Relaxed structures: IrPdGe

In IrPdGe, one Pd atom in 8 was replaced by In or Au. All runs used one cell of 24 atoms, in which the atoms and the lattice relaxed.

In substituting for Pd in IrPdGe (P4/nmm), 1 in 8, relaxed in PBE (Quantum ESPRESSO):
{"group": "I4mm", "cell": {"a": 7.958, "c": 12.423}, "sites": [["Ge", "2a", 0, 0, 0.1268], ["Ge", "2a", 0, 0, 0.6112], ["Ge", "4b", 0, 0.5, 0.1252], ["Ge", "8c", 0.2327, 0.2327, 0.8776], ["In", "2a", 0, 0, 0.3324], ["Ir", "8d", 0, 0.252, 0.0109], ["Ir", "8d", 0, 0.2534, 0.4884], ["Pd", "2a", 0, 0, 0.8154], ["Pd", "4b", 0, 0.5, 0.318], ["Pd", "8c", 0.2204, 0.2204, 0.68]]}

Au substituting for Pd in IrPdGe (P4/nmm), 1 in 8, relaxed in PBE (Quantum ESPRESSO):
{"group": "I4mm", "cell": {"a": 7.863, "c": 12.578}, "sites": [["Au", "2a", 0, 0, 0.3209], ["Ge", "2a", 0, 0, 0.1282], ["Ge", "2a", 0, 0, 0.6156], ["Ge", "4b", 0, 0.5, 0.1233], ["Ge", "8c", 0.2407, 0.2407, 0.8773], ["Ir", "8d", 0, 0.2489, 0.0068], ["Ir", "8d", 0, 0.2527, 0.4934], ["Pd", "2a", 0, 0, 0.814], ["Pd", "4b", 0, 0.5, 0.3151], ["Pd", "8c", 0.227, 0.227, 0.6836]]}
